Magnetic moments of EuAgSbS3 (P21/c)

The starting structure is that of LiSrSbS3 (P21/c), with Sr replaced by Eu, and Li replaced by Ag.

Method
VASP relaxed the atoms and the lattice in PBE+U, with PBE PAW potentials (S, Ag, Sb, Eu), a 520 eV cutoff, Gaussian smearing of 0.05 eV, U = 6 eV on Eu f and 4×2×3 k-points along the computed cell's own vectors. The spins are collinear and spin–orbit coupling is left out, so no moment has an orbital part. An atom's moment is the part within a sphere round it, so the atoms' moments needn't add up to the cell's. In a test, a search of spin orders like the one below ended with antiparallel spins for three in four known antiferromagnets, and with parallel ones for seven in eight ferromagnets.

Computing times, on virtual CPUs of a shared server
Method | k-points | Work | Runs | Total CPU time
PBE+U (VASP) | 4×2×3 | 1 cell of 24 atoms, relaxed | 6 | 15 h
A total includes any relaxation, mostly from another method's geometry, and further runs for band edges, spin states, other properties or references, whose cells and meshes can differ.

The PBE+U formation energy is against the pure elements, each relaxed by the same method. It includes the fitted corrections of Wang et al. (2021) that the Materials Project uses: −0.503 eV for each S. In a test on known compounds, such values lay typically 0.05 eV per atom from measured enthalpies, and over 0.18 in one case of ten. It doesn't show whether the crystal is stable against other compounds.

Structure
The crystal is monoclinic (P21/c). Its 24-atom cell in fractional coordinates:
a, b, c = 6.027, 12.618, 8.028 Å; α, β, γ = 90°, 91.36°, 90°
S 0.3128 0.8752 0.148
S 0.6872 0.3752 0.352
S 0.6872 0.1248 0.852
S 0.3128 0.6248 0.648
S 0.7974 0.7677 0.3706
S 0.2026 0.2677 0.1294
S 0.2026 0.2323 0.6294
S 0.7974 0.7323 0.8706
S 0.7401 0.0588 0.3477
S 0.2599 0.5588 0.1523
S 0.2599 0.9412 0.6523
S 0.7401 0.4412 0.8477
Ag 0.2219 0.7264 0.3713
Ag 0.7781 0.2264 0.1287
Ag 0.7781 0.2736 0.6287
Ag 0.2219 0.7736 0.8713
Sb 0.7199 0.9035 0.1526
Sb 0.2801 0.4035 0.3474
Sb 0.2801 0.0965 0.8474
Sb 0.7199 0.5965 0.6526
Eu 0.7564 0.5777 0.1529
Eu 0.2436 0.0777 0.3471
Eu 0.2436 0.4223 0.8471
Eu 0.7564 0.9223 0.6529

Spin moments in μB, in the same order of atoms:
PBE+U: −0.01 −0.01 −0.01 −0.01 −0.02 −0.02 −0.02 −0.02 −0.02 −0.02 −0.02 −0.02 0.00 0.00 0.00 0.00 0.00 0.00 0.00 0.00 6.73 6.73 6.73 6.73

Results
Property | Method and value
Net spin moment of the 24-atom cell | PBE+U gives 28.00 μB
Formation energy | PBE+U gives −1.089 eV/atom
Volume | PBE+U gives 25.43 Å³ per atom

In PBE+U the state given has parallel spins, and a gap at the computed k-points. Its spins started with sizes of 7 μB on Eu. The crystal was first relaxed from a start with parallel spins, and two other patterns of signs were then tried at that geometry. The first state is the one given. The nearest other had antiparallel spins that cancel, and lay within 1 meV per atom of Eu of it, above or below. So small a difference leaves the true order open. The relaxation kept the symmetry of the atoms and their starting spins. Any distortions of under 0.02 Å were then averaged out.